Crystal record: K4IrO4 (I4/m)

The starting structure is that of Na4IrO4 (I4/m), with Na replaced by K.

The geometry is from PBEsol (420 eV cutoff) under symmetry constraints. Single-point runs followed with r2SCAN+D3(BJ)-ATM. Values from the machine-learned potential MACE-MPA-0+D3(BJ) follow a separate relaxation.

Computing times, on virtual CPUs of a shared Intel Xeon (Granite Rapids) server
Method | k-points | One run
PBEsol | 5×5×5 | 24 s on 4 CPUs
r2SCAN+D3(BJ)-ATM | 5×5×5 | 2.4 min on 1 CPU
MACE-MPA-0+D3(BJ) | n/a | under 1 s on 1 CPU
One run is the wall time to compute the 9-atom cell from scratch, at fixed geometry with those k-points, plus any analysis of its bands, orbitals and charges, which differs between methods.

Spin-orbit coupling is left out of the properties listed below, though the crystal holds Ir. Bulk K4IrO4 was computed with parallel spins. At its relaxed geometry under PBEsol, the lower of two antiparallel starts ends within 15 meV per magnetic atom, so the true order is left open.

data_K4IrO4
_symmetry_space_group_name_H-M 'I4/m'
_symmetry_Int_Tables_number 87
_cell_length_a 7.808
_cell_length_b 7.808
_cell_length_c 5.333
_cell_angle_alpha 90
_cell_angle_beta 90
_cell_angle_gamma 90
loop_
_atom_site_label
_atom_site_fract_x
_atom_site_fract_y
_atom_site_fract_z
O1 0.234 0.0742 0
K1 0.2058 0.4068 0
Ir1 0 0 0

Band gap (eV): PBEsol gives 0.29, r2SCAN+D3(BJ)-ATM gives 0.95
Formation energy (eV/atom): PBEsol gives −1.248, MACE-MPA-0+D3(BJ) gives −1.415
Spin moment per atom (μB): PBEsol gives 0.33, r2SCAN+D3(BJ)-ATM gives 0.33
Volume per atom (Å³): PBEsol gives 18.06, MACE-MPA-0+D3(BJ) gives 17.98
Bulk modulus (GPa): MACE-MPA-0+D3(BJ) gives 37

The PBEsol gap is so narrow that the bands may be crossed or inverted.

At 0 K, MACE-MPA-0+D3(BJ) finds no imaginary vibration in a supercell of 72 atoms.